Relaxed structures: GeSiO4

Films of GeSiO4 with (100) faces were cut to different thicknesses. Each has the bulk's composition, and bare surfaces. Indices refer to the conventional cell of the ordered crystal (P21). The in-plane lattice was held at the bulk's, and all atoms relaxed.

GeSiO4 (P21), relaxed in PBE (Quantum ESPRESSO):
{"group": "P2_1", "cell": {"a": 5.032, "b": 8.511, "c": 5.141, "beta": 119.27}, "sites": [["Ge", "2a", 0.2402, 0.4378, 0.6729], ["O", "2a", 0.1444, 0.9467, 0.5954], ["O", "2a", 0.2801, 0.5023, 0.0127], ["O", "2a", 0.3471, 0.2426, 0.7045], ["O", "2a", 0.4658, 0.5571, 0.5827], ["Si", "2a", 0.4326, 0.0634, 0.6742]]}

The (100) surface of GeSiO4 (P21), 4.4 Å film, relaxed in PBE (Quantum ESPRESSO):
12
Lattice="8.5116 0 0 0 5.1408 0 0 0 16.1265" pbc="T T F"
O 8.016 3.569 6.887
O 4.638 4.252 6.942
O 2.083 2.719 7.194
Si 0.561 2.644 7.796
O 0.218 1.078 7.926
Ge 3.634 3.084 7.87
O 4.474 1.603 8.201
Si 4.817 0.037 8.331
Ge 7.89 4.738 8.256
O 6.339 5.103 8.932
O 0.382 3.57 9.184
O 3.761 4.253 9.239

The (100) surface of GeSiO4 (P21), 8.8 Å film, relaxed in PBE (Quantum ESPRESSO):
24
Lattice="8.5116 0 0 0 5.1408 0 0 0 20.5294" pbc="T T F"
O 8.029 4.179 7.03
O 4.791 4.343 7.099
O 2.073 3.421 7.326
Si 0.565 3.237 7.912
O 0.302 1.653 8.023
Ge 3.671 3.26 7.973
O 3.961 1.571 8.107
Si 4.833 0.244 8.414
Ge 7.927 0.215 8.402
O 6.325 0.68 8.869
O 0.332 4.116 9.335
O 4.006 4.318 9.417
O 8.262 1.043 11.112
O 4.588 1.246 11.194
O 2.069 4.682 11.661
Ge 3.671 0.005 12.127
Si 0.577 5.118 12.115
O 8.217 3.79 12.422
O 4.558 3.708 12.506
Si 4.82 2.125 12.617
Ge 7.927 2.101 12.556
O 6.328 1.94 13.204
O 0.535 1.018 13.431
O 3.773 1.182 13.499

The (100) surface of GeSiO4 (P21), 13.2 Å film, relaxed in PBE (Quantum ESPRESSO):
36
Lattice="8.5116 0 0 0 5.1408 0 0 0 24.9322" pbc="T T F"
O 7.687 3.485 7.051
O 4.499 4.93 7.123
O 1.912 3.532 7.359
Ge 3.511 3.692 7.889
Si 0.353 3.138 7.988
O 4.384 2.259 8.317
Si 4.929 0.742 8.399
O 0.638 1.585 8.547
O 6.409 0.669 8.944
Ge 8.103 0.47 9.365
O 0.325 4.032 9.428
O 3.896 4.956 9.481
O 8.028 0.843 11.115
Ge 3.735 0.169 11.27
O 4.602 1.677 11.366
O 2.073 0.377 11.644
Si 0.557 0.29 12.226
O 4.578 4.15 12.222
Si 4.813 2.611 12.707
O 0.322 3.892 12.71
O 6.329 2.524 13.288
O 0.346 1.224 13.567
Ge 7.991 2.732 13.662
O 3.772 2.058 13.817
O 8.152 3.086 15.451
O 4.581 4.011 15.504
Ge 3.847 2.431 15.567
O 2.154 2.233 15.989
O 4.894 1.316 16.385
Si 0.673 2.159 16.533
O 0.128 0.642 16.615
Si 4.609 4.904 16.944
Ge 7.767 4.351 17.043
O 6.168 4.51 17.573
O 0.243 3.112 17.809
O 3.432 4.558 17.881
